Relaxed structures: Cs2BaSn2S4

Films of Cs2BaSn2S4 with (010) faces were cut to different thicknesses. Each has the bulk's composition, and bare surfaces. Indices refer to the conventional cell of the ordered crystal (C2/m). The in-plane lattice was held at the bulk's, and all atoms relaxed.

The (010) surface of Cs2BaSn2S4 (C2/m), 4.1 Å film, relaxed in HSE06:
18
Lattice="16.4541 -0.0136 0 -0.1524 8.893 0 0 0 15.0739" pbc="T T F"
Ba 8.151 4.44 5.698
S 11.067 3.801 6.149
S 5.235 5.078 6.149
Cs 14.33 3.381 6.831
Cs 1.972 5.499 6.831
Sn 2.985 1.152 7.298
Sn 13.317 7.727 7.298
S 7.267 2.178 7.458
S 9.035 6.701 7.458
S 0.884 2.262 7.616
S 15.418 6.618 7.616
Sn 5.166 3.288 7.776
Sn 11.136 5.592 7.776
Cs 10.275 1.046 8.242
Cs 6.027 7.834 8.242
S 13.538 0.625 8.925
S 2.763 8.255 8.925
Ba 0 0 9.376

The (010) surface of Cs2BaSn2S4 (C2/m), 4.1 Å film, relaxed in PBEsol:
18
Lattice="16.0323 -0.0011 0 -0.1421 8.7512 0 0 0 15.0739" pbc="T T F"
Ba 7.945 4.375 5.365
S 10.831 3.738 5.938
S 5.059 5.012 5.938
S 7.128 2.088 7.077
Cs 13.921 3.359 7.138
Cs 1.969 5.391 7.138
S 8.762 6.662 7.077
Sn 2.852 1.131 7.473
Sn 13.038 7.619 7.473
Sn 5.093 3.244 7.6
Sn 10.797 5.506 7.6
Cs 10.056 1.014 7.936
Cs 5.834 7.736 7.936
S 0.817 2.287 7.997
S 15.073 6.463 7.997
S 13.146 0.635 9.136
S 2.744 8.115 9.136
Ba 0 0 9.709

The (010) surface of Cs2BaSn2S4 (C2/m), 4.1 Å film, relaxed in r2SCAN:
18
Lattice="16.3099 0.0299 0 -0.1276 8.9082 0 0 0 15.0739" pbc="T T F"
Ba 8.091 4.469 5.429
S 11.01 3.849 6.015
S 5.172 5.089 6.015
Cs 14.204 3.422 7.001
Cs 1.979 5.516 7.001
S 7.216 2.14 7.136
S 8.966 6.798 7.136
Sn 2.915 1.173 7.422
Sn 13.268 7.765 7.422
Sn 5.176 3.296 7.652
Sn 11.006 5.642 7.652
S 0.875 2.329 7.938
S 15.307 6.609 7.938
Cs 10.197 1.077 8.073
Cs 5.985 7.861 8.073
S 13.391 0.65 9.059
S 2.791 8.288 9.059
Ba 0 0 9.645

The (010) surface of Cs2BaSn2S4 (C2/m), 6.2 Å film, relaxed in HSE06:
27
Lattice="16.4541 -0.0136 0 -0.1524 8.893 0 0 0 17.1478" pbc="T T F"
Cs 10.557 0.713 6.575
S 11.092 3.985 6.618
Ba 8.151 4.44 6.55
S 5.21 4.895 6.618
Cs 5.745 8.167 6.575
Sn 3.118 1.619 6.708
S 0.902 2.342 6.658
S 15.4 6.537 6.658
Sn 13.184 7.261 6.708
Ba 0 0 8.574
S 13.32 0.218 8.574
S 7.334 2.263 8.574
Sn 5.041 3.418 8.574
Cs 14.524 3.654 8.574
Cs 1.777 5.225 8.574
Sn 11.26 5.462 8.574
S 8.967 6.616 8.574
S 2.982 8.662 8.574
Sn 3.118 1.619 10.439
Sn 13.184 7.261 10.439
S 0.902 2.342 10.49
S 11.092 3.985 10.529
S 5.21 4.895 10.529
S 15.4 6.537 10.49
Cs 10.557 0.713 10.573
Ba 8.151 4.44 10.597
Cs 5.745 8.167 10.573

The (010) surface of Cs2BaSn2S4 (C2/m), 6.2 Å film, relaxed in PBEsol:
27
Lattice="16.0323 -0.0011 0 -0.1421 8.7512 0 0 0 17.1478" pbc="T T F"
Ba 7.945 4.375 6.549
Cs 10.227 0.715 6.63
S 10.864 3.933 6.613
S 5.026 4.817 6.613
Cs 5.663 8.035 6.63
Sn 3.064 1.597 6.709
S 0.846 2.337 6.688
S 15.044 6.413 6.688
Sn 12.826 7.153 6.709
Ba 0 0 8.574
S 12.941 0.262 8.574
S 7.227 2.21 8.574
Sn 4.904 3.335 8.574
Cs 14.139 3.602 8.574
Cs 1.751 5.148 8.574
Sn 10.986 5.415 8.574
S 8.664 6.54 8.574
S 2.95 8.488 8.574
Sn 3.064 1.597 10.439
Sn 12.826 7.153 10.439
Cs 10.227 0.715 10.518
S 0.846 2.337 10.459
S 10.864 3.933 10.535
S 5.026 4.817 10.535
S 15.044 6.413 10.459
Cs 5.663 8.035 10.518
Ba 7.945 4.375 10.599

The (010) surface of Cs2BaSn2S4 (C2/m), 6.2 Å film, relaxed in r2SCAN:
27
Lattice="16.3099 0.0299 0 -0.1276 8.9082 0 0 0 17.1478" pbc="T T F"
Ba 8.091 4.469 6.531
Cs 10.386 0.754 6.605
S 11.04 4.025 6.63
S 5.142 4.913 6.63
Cs 5.797 8.184 6.605
Sn 3.116 1.611 6.696
S 0.9 2.352 6.657
S 15.283 6.586 6.657
Sn 13.066 7.327 6.696
Ba 0 0 8.574
S 13.173 0.27 8.574
S 7.319 2.269 8.574
Sn 4.992 3.408 8.574
Cs 14.401 3.688 8.574
Cs 1.782 5.25 8.574
Sn 11.19 5.53 8.574
S 8.863 6.669 8.574
S 3.009 8.668 8.574
Cs 10.386 0.754 10.542
Sn 3.116 1.611 10.452
S 0.9 2.352 10.491
S 11.04 4.025 10.518
S 5.142 4.913 10.518
S 15.283 6.586 10.491
Sn 13.066 7.327 10.452
Cs 5.797 8.184 10.542
Ba 8.091 4.469 10.617

The (010) surface of Cs2BaSn2S4 (C2/m), 8.3 Å film, relaxed in HSE06:
36
Lattice="16.4541 -0.0136 0 -0.1524 8.893 0 0 0 19.2216" pbc="T T F"
Ba 8.151 4.44 5.759
Cs 14.395 3.296 6.15
Cs 1.906 5.584 6.15
S 11.082 3.739 6.189
S 5.22 5.14 6.189
Sn 3.127 1.235 7.021
Sn 13.174 7.644 7.021
S 0.985 2.347 7.16
S 15.317 6.532 7.16
S 7.323 2.448 7.806
S 8.979 6.432 7.806
Sn 5.056 3.388 7.882
Sn 11.246 5.491 7.882
Cs 10.259 0.918 8.156
Cs 6.043 7.962 8.156
Ba 0 0 9.026
S 13.394 0.273 9.183
S 2.907 8.607 9.183
S 11.211 4.154 10.038
S 5.091 4.726 10.038
Ba 8.151 4.44 10.196
Cs 14.346 3.508 11.066
Cs 1.956 5.371 11.066
Sn 3.095 1.051 11.34
Sn 13.206 7.828 11.34
S 0.828 1.992 11.416
S 15.473 6.888 11.416
S 7.166 2.092 12.062
S 9.135 6.787 12.062
Sn 5.023 3.205 12.201
Sn 11.278 5.675 12.201
S 13.523 0.687 13.033
S 2.779 8.192 13.033
Cs 10.21 1.131 13.072
Cs 6.092 7.749 13.072
Ba 0 0 13.463

The (010) surface of Cs2BaSn2S4 (C2/m), 8.3 Å film, relaxed in PBEsol:
36
Lattice="16.0323 -0.0011 0 -0.1421 8.7512 0 0 0 19.2216" pbc="T T F"
Ba 7.945 4.375 5.482
S 10.807 3.638 6.037
S 5.083 5.112 6.037
Cs 13.999 3.153 6.549
Cs 1.891 5.597 6.549
Sn 2.919 1.167 7.186
Sn 12.971 7.583 7.186
S 7.195 2.402 7.528
S 8.695 6.348 7.528
S 0.931 2.456 7.655
Sn 4.928 3.326 7.695
Sn 10.962 5.424 7.695
S 14.959 6.294 7.655
Cs 9.996 0.853 8.066
Cs 5.894 7.897 8.066
Ba 0 0 9.363
S 12.997 0.318 9.376
S 2.893 8.432 9.376
S 10.981 4.056 9.845
S 4.91 4.694 9.845
Ba 7.945 4.375 9.859
Cs 13.981 3.521 11.156
Cs 1.909 5.229 11.156
Sn 3.017 1.049 11.526
Sn 12.873 7.701 11.526
S 7.014 1.919 11.567
S 8.876 6.831 11.567
S 0.75 1.973 11.694
S 15.14 6.777 11.694
Sn 5.026 3.208 12.036
Sn 10.864 5.542 12.036
Cs 9.978 1.221 12.672
Cs 5.912 7.529 12.672
S 13.17 0.736 13.185
S 2.72 8.014 13.185
Ba 0 0 13.74

The (010) surface of Cs2BaSn2S4 (C2/m), 8.3 Å film, relaxed in r2SCAN:
36
Lattice="16.3099 0.0299 0 -0.1276 8.9082 0 0 0 19.2216" pbc="T T F"
Ba 8.091 4.469 5.453
S 11.004 3.767 6.025
S 5.178 5.171 6.025
Cs 14.246 3.22 6.511
Cs 1.936 5.718 6.511
Sn 2.972 1.217 7.17
Sn 13.21 7.721 7.17
S 7.297 2.459 7.51
S 8.886 6.479 7.51
S 0.973 2.495 7.633
S 15.21 6.443 7.633
Sn 5.023 3.374 7.673
Sn 11.159 5.564 7.673
Cs 10.158 0.888 8.103
Cs 6.024 8.05 8.103
Ba 0 0 9.355
S 13.226 0.291 9.384
S 2.957 8.648 9.384
S 11.175 4.208 9.838
S 5.007 4.73 9.838
Ba 8.091 4.469 9.867
Cs 14.243 3.611 11.119
Cs 1.94 5.327 11.119
Sn 3.068 1.095 11.548
Sn 13.114 7.843 11.548
S 7.118 1.974 11.589
S 9.064 6.964 11.589
S 0.795 2.01 11.712
S 15.388 6.929 11.712
Sn 5.119 3.252 12.052
Sn 11.063 5.686 12.052
Cs 10.155 1.279 12.711
Cs 6.027 7.659 12.711
S 13.397 0.732 13.197
S 2.785 8.206 13.197
Ba 0 0 13.768
